TiVPtTe6 (Cm)

This crystal was modelled from TiVPtSe6 (Cm; itself made from PtSe2 by substitution) by replacing Se by Te.

How was it computed?
We optimised the atoms and lattice with plane-wave r2SCAN+D3(BJ) in VASP, keeping the symmetry. For comparison we relaxed it with rev-vdW-DF2 (VASP).

Computing times, on virtual CPUs of a shared Intel Xeon server
Method | k-points | One run
r2SCAN+D3(BJ) (VASP) | 10×10×4 | not given
r2SCAN+D3(BJ) (GPAW) | 10×10×4 | 31 min on 8 CPUs
rev-vdW-DF2 (VASP) | 10×10×4 | not given
MS-B86bl (VASP) | 10×10×4 | not given
HSE06+D3(BJ) (VASP) | 6×6×3 | not given
One run is the wall time to compute the 9-atom cell from scratch, at fixed geometry with those k-points, plus any analysis of its bands, orbitals and charges, which differs between methods.

r2SCAN+D3(BJ) tends to overstate a metal's moments. The density of states is a broadened average over interpolated bands, and can be 20% or more from the value at the Fermi level itself. The spins were started parallel, and another order may lie lower.

Where are the atoms?
The crystal is monoclinic (Cm). Its primitive cell in extended XYZ format, in Å:
9
Lattice="7.1724 -1.9141 -0.0379 7.1724 1.9141 -0.0379 -2.181 0 8.7303" pbc="T T T"
Ti 8.777 0 2.65
V 0.043 0 0.187
Te 2.638 0 1.007
Te 9.808 0 7.476
Te 5.716 0 7.038
Te 0.911 0 4.584
Te 11.221 0 4.037
Te 6.209 0 1.844
Pt 3.334 0 5.795

What does the calculation predict?
Formation energy (eV/atom): r2SCAN+D3(BJ) gives −0.545, rev-vdW-DF2 gives −0.431
Spin moment per atom (μB): r2SCAN+D3(BJ) gives 0.21, rev-vdW-DF2 gives 0.19
Volume per atom (Å³): r2SCAN+D3(BJ) gives 26.60, rev-vdW-DF2 gives 26.36
Density of states at E_F (states/eV per atom): r2SCAN+D3(BJ) gives 0.32, rev-vdW-DF2 gives 0.50

It has no band gap in r2SCAN+D3(BJ), and the states at the Fermi level are mainly Te p and V d. PBEsol+DMFT in the program w2dynamics has no result, as it moved more charge than its fixed density allows.